Relaxed structures: Y2RePt3Si4

Biaxial strain was applied to Y2RePt3Si4 in the (001) plane. Positive strain is tensile. The atoms and the rest of the lattice relaxed, so that the only stress is the imposed one.

Y2RePt3Si4 (P-4m2), relaxed in r2SCAN+SOC:
{"group": "P-4m2", "cell": {"a": 4.163, "c": 9.839}, "sites": [["Pt", "1b", 0.5, 0.5, 0], ["Pt", "2g", 0, 0.5, 0.6256], ["Re", "1a", 0, 0, 0], ["Si", "1c", 0.5, 0.5, 0.5], ["Si", "1d", 0, 0, 0.5], ["Si", "2g", 0, 0.5, 0.8712], ["Y", "2g", 0, 0.5, 0.2539]]}

Y2RePt3Si4 (P-4m2), relaxed in HISS:
{"group": "P-4m2", "cell": {"a": 4.148, "c": 9.781}, "sites": [["Pt", "1b", 0.5, 0.5, 0], ["Pt", "2g", 0, 0.5, 0.6253], ["Re", "1a", 0, 0, 0], ["Si", "1c", 0.5, 0.5, 0.5], ["Si", "1d", 0, 0, 0.5], ["Si", "2g", 0, 0.5, 0.8728], ["Y", "2g", 0, 0.5, 0.2552]]}

Y2RePt3Si4 (P-4m2), +1.5% biaxial strain in the (001) plane, relaxed in r2SCAN:
{"group": "P-4m2", "cell": {"a": 4.232, "c": 9.689}, "sites": [["Pt", "1b", 0.5, 0.5, 0], ["Pt", "2g", 0, 0.5, 0.6233], ["Re", "1a", 0, 0, 0], ["Si", "1c", 0.5, 0.5, 0.5], ["Si", "1d", 0, 0, 0.5], ["Si", "2g", 0, 0.5, 0.8728], ["Y", "2g", 0, 0.5, 0.2551]]}

Y2RePt3Si4 (P-4m2), +1.5% biaxial strain in the (001) plane, relaxed in PBEsol:
{"group": "P-4m2", "cell": {"a": 4.213, "c": 9.634}, "sites": [["Pt", "1b", 0.5, 0.5, 0], ["Pt", "2g", 0, 0.5, 0.6234], ["Re", "1a", 0, 0, 0], ["Si", "1c", 0.5, 0.5, 0.5], ["Si", "1d", 0, 0, 0.5], ["Si", "2g", 0, 0.5, 0.8719], ["Y", "2g", 0, 0.5, 0.2549]]}

Y2RePt3Si4 (P-4m2), +1.5% biaxial strain in the (001) plane, relaxed in r2SCAN+SOC:
{"group": "P-4m2", "cell": {"a": 4.226, "c": 9.692}, "sites": [["Pt", "1b", 0.5, 0.5, 0], ["Pt", "2g", 0, 0.5, 0.6232], ["Re", "1a", 0, 0, 0], ["Si", "1c", 0.5, 0.5, 0.5], ["Si", "1d", 0, 0, 0.5], ["Si", "2g", 0, 0.5, 0.8722], ["Y", "2g", 0, 0.5, 0.2548]]}

Y2RePt3Si4 (P-4m2), +1.5% biaxial strain in the (001) plane, relaxed in HSE06:
{"group": "P-4m2", "cell": {"a": 4.222, "c": 9.67}, "sites": [["Pt", "1b", 0.5, 0.5, 0], ["Pt", "2g", 0, 0.5, 0.6232], ["Re", "1a", 0, 0, 0], ["Si", "1c", 0.5, 0.5, 0.5], ["Si", "1d", 0, 0, 0.5], ["Si", "2g", 0, 0.5, 0.8732], ["Y", "2g", 0, 0.5, 0.256]]}

Y2RePt3Si4 (P-4m2), +1.5% biaxial strain in the (001) plane, relaxed in HISS:
{"group": "P-4m2", "cell": {"a": 4.211, "c": 9.64}, "sites": [["Pt", "1b", 0.5, 0.5, 0], ["Pt", "2g", 0, 0.5, 0.623], ["Re", "1a", 0, 0, 0], ["Si", "1c", 0.5, 0.5, 0.5], ["Si", "1d", 0, 0, 0.5], ["Si", "2g", 0, 0.5, 0.8737], ["Y", "2g", 0, 0.5, 0.2563]]}

Y2RePt3Si4 (P-4m2), +3% biaxial strain in the (001) plane, relaxed in r2SCAN:
{"group": "P-4m2", "cell": {"a": 4.295, "c": 9.557}, "sites": [["Pt", "1b", 0.5, 0.5, 0], ["Pt", "2g", 0, 0.5, 0.621], ["Re", "1a", 0, 0, 0], ["Si", "1c", 0.5, 0.5, 0.5], ["Si", "1d", 0, 0, 0.5], ["Si", "2g", 0, 0.5, 0.8736], ["Y", "2g", 0, 0.5, 0.2558]]}

Y2RePt3Si4 (P-4m2), +3% biaxial strain in the (001) plane, relaxed in PBEsol:
{"group": "P-4m2", "cell": {"a": 4.275, "c": 9.499}, "sites": [["Pt", "1b", 0.5, 0.5, 0], ["Pt", "2g", 0, 0.5, 0.6211], ["Re", "1a", 0, 0, 0], ["Si", "1c", 0.5, 0.5, 0.5], ["Si", "1d", 0, 0, 0.5], ["Si", "2g", 0, 0.5, 0.8729], ["Y", "2g", 0, 0.5, 0.2556]]}

Y2RePt3Si4 (P-4m2), +3% biaxial strain in the (001) plane, relaxed in r2SCAN+SOC:
{"group": "P-4m2", "cell": {"a": 4.288, "c": 9.559}, "sites": [["Pt", "1b", 0.5, 0.5, 0], ["Pt", "2g", 0, 0.5, 0.6209], ["Re", "1a", 0, 0, 0], ["Si", "1c", 0.5, 0.5, 0.5], ["Si", "1d", 0, 0, 0.5], ["Si", "2g", 0, 0.5, 0.873], ["Y", "2g", 0, 0.5, 0.2554]]}

Y2RePt3Si4 (P-4m2), +3% biaxial strain in the (001) plane, relaxed in HSE06:
{"group": "P-4m2", "cell": {"a": 4.284, "c": 9.542}, "sites": [["Pt", "1b", 0.5, 0.5, 0], ["Pt", "2g", 0, 0.5, 0.6209], ["Re", "1a", 0, 0, 0], ["Si", "1c", 0.5, 0.5, 0.5], ["Si", "1d", 0, 0, 0.5], ["Si", "2g", 0, 0.5, 0.8741], ["Y", "2g", 0, 0.5, 0.2567]]}

Y2RePt3Si4 (P-4m2), +3% biaxial strain in the (001) plane, relaxed in HISS:
{"group": "P-4m2", "cell": {"a": 4.273, "c": 9.514}, "sites": [["Pt", "1b", 0.5, 0.5, 0], ["Pt", "2g", 0, 0.5, 0.6208], ["Re", "1a", 0, 0, 0], ["Si", "1c", 0.5, 0.5, 0.5], ["Si", "1d", 0, 0, 0.5], ["Si", "2g", 0, 0.5, 0.8746], ["Y", "2g", 0, 0.5, 0.257]]}

Y2RePt3Si4 (P-4m2), +4.5% biaxial strain in the (001) plane, relaxed in r2SCAN:
{"group": "P-4m2", "cell": {"a": 4.357, "c": 9.435}, "sites": [["Pt", "1b", 0.5, 0.5, 0], ["Pt", "2g", 0, 0.5, 0.6188], ["Re", "1a", 0, 0, 0], ["Si", "1c", 0.5, 0.5, 0.5], ["Si", "1d", 0, 0, 0.5], ["Si", "2g", 0, 0.5, 0.8745], ["Y", "2g", 0, 0.5, 0.2561]]}

Y2RePt3Si4 (P-4m2), +4.5% biaxial strain in the (001) plane, relaxed in PBEsol:
{"group": "P-4m2", "cell": {"a": 4.337, "c": 9.372}, "sites": [["Pt", "1b", 0.5, 0.5, 0], ["Pt", "2g", 0, 0.5, 0.6188], ["Re", "1a", 0, 0, 0], ["Si", "1c", 0.5, 0.5, 0.5], ["Si", "1d", 0, 0, 0.5], ["Si", "2g", 0, 0.5, 0.8738], ["Y", "2g", 0, 0.5, 0.2559]]}

Y2RePt3Si4 (P-4m2), +4.5% biaxial strain in the (001) plane, relaxed in r2SCAN+SOC:
{"group": "P-4m2", "cell": {"a": 4.351, "c": 9.436}, "sites": [["Pt", "1b", 0.5, 0.5, 0], ["Pt", "2g", 0, 0.5, 0.6187], ["Re", "1a", 0, 0, 0], ["Si", "1c", 0.5, 0.5, 0.5], ["Si", "1d", 0, 0, 0.5], ["Si", "2g", 0, 0.5, 0.8738], ["Y", "2g", 0, 0.5, 0.2557]]}

Y2RePt3Si4 (P-4m2), +4.5% biaxial strain in the (001) plane, relaxed in HSE06:
{"group": "P-4m2", "cell": {"a": 4.347, "c": 9.423}, "sites": [["Pt", "1b", 0.5, 0.5, 0], ["Pt", "2g", 0, 0.5, 0.6188], ["Re", "1a", 0, 0, 0], ["Si", "1c", 0.5, 0.5, 0.5], ["Si", "1d", 0, 0, 0.5], ["Si", "2g", 0, 0.5, 0.8749], ["Y", "2g", 0, 0.5, 0.257]]}

Y2RePt3Si4 (P-4m2), +4.5% biaxial strain in the (001) plane, relaxed in HISS:
{"group": "P-4m2", "cell": {"a": 4.335, "c": 9.398}, "sites": [["Pt", "1b", 0.5, 0.5, 0], ["Pt", "2g", 0, 0.5, 0.6186], ["Re", "1a", 0, 0, 0], ["Si", "1c", 0.5, 0.5, 0.5], ["Si", "1d", 0, 0, 0.5], ["Si", "2g", 0, 0.5, 0.8754], ["Y", "2g", 0, 0.5, 0.2573]]}

Y2RePt3Si4 (P-4m2), +4.5% biaxial strain in the (001) plane, other dimensions held, relaxed in r2SCAN:
{"group": "P-4m2", "cell": {"a": 4.357, "c": 9.835}, "sites": [["Pt", "1b", 0.5, 0.5, 0], ["Pt", "2g", 0, 0.5, 0.6204], ["Re", "1a", 0, 0, 0], ["Si", "1c", 0.5, 0.5, 0.5], ["Si", "1d", 0, 0, 0.5], ["Si", "2g", 0, 0.5, 0.8749], ["Y", "2g", 0, 0.5, 0.2558]]}

Y2RePt3Si4 (P-4m2), +4.5% biaxial strain in the (001) plane, other dimensions held, relaxed in PBEsol:
{"group": "P-4m2", "cell": {"a": 4.337, "c": 9.781}, "sites": [["Pt", "1b", 0.5, 0.5, 0], ["Pt", "2g", 0, 0.5, 0.6209], ["Re", "1a", 0, 0, 0], ["Si", "1c", 0.5, 0.5, 0.5], ["Si", "1d", 0, 0, 0.5], ["Si", "2g", 0, 0.5, 0.8739], ["Y", "2g", 0, 0.5, 0.2555]]}

Y2RePt3Si4 (P-4m2), +4.5% biaxial strain in the (001) plane, other dimensions held, relaxed in r2SCAN+SOC:
{"group": "P-4m2", "cell": {"a": 4.351, "c": 9.837}, "sites": [["Pt", "1b", 0.5, 0.5, 0], ["Pt", "2g", 0, 0.5, 0.6205], ["Re", "1a", 0, 0, 0], ["Si", "1c", 0.5, 0.5, 0.5], ["Si", "1d", 0, 0, 0.5], ["Si", "2g", 0, 0.5, 0.8742], ["Y", "2g", 0, 0.5, 0.2555]]}

Y2RePt3Si4 (P-4m2), +4.5% biaxial strain in the (001) plane, other dimensions held, relaxed in HSE06:
{"group": "P-4m2", "cell": {"a": 4.347, "c": 9.813}, "sites": [["Pt", "1b", 0.5, 0.5, 0], ["Pt", "2g", 0, 0.5, 0.6202], ["Re", "1a", 0, 0, 0], ["Si", "1c", 0.5, 0.5, 0.5], ["Si", "1d", 0, 0, 0.5], ["Si", "2g", 0, 0.5, 0.8754], ["Y", "2g", 0, 0.5, 0.2569]]}

Y2RePt3Si4 (P-4m2), +4.5% biaxial strain in the (001) plane, other dimensions held, relaxed in HISS:
{"group": "P-4m2", "cell": {"a": 4.335, "c": 9.781}, "sites": [["Pt", "1b", 0.5, 0.5, 0], ["Pt", "2g", 0, 0.5, 0.6199], ["Re", "1a", 0, 0, 0], ["Si", "1c", 0.5, 0.5, 0.5], ["Si", "1d", 0, 0, 0.5], ["Si", "2g", 0, 0.5, 0.876], ["Y", "2g", 0, 0.5, 0.2573]]}
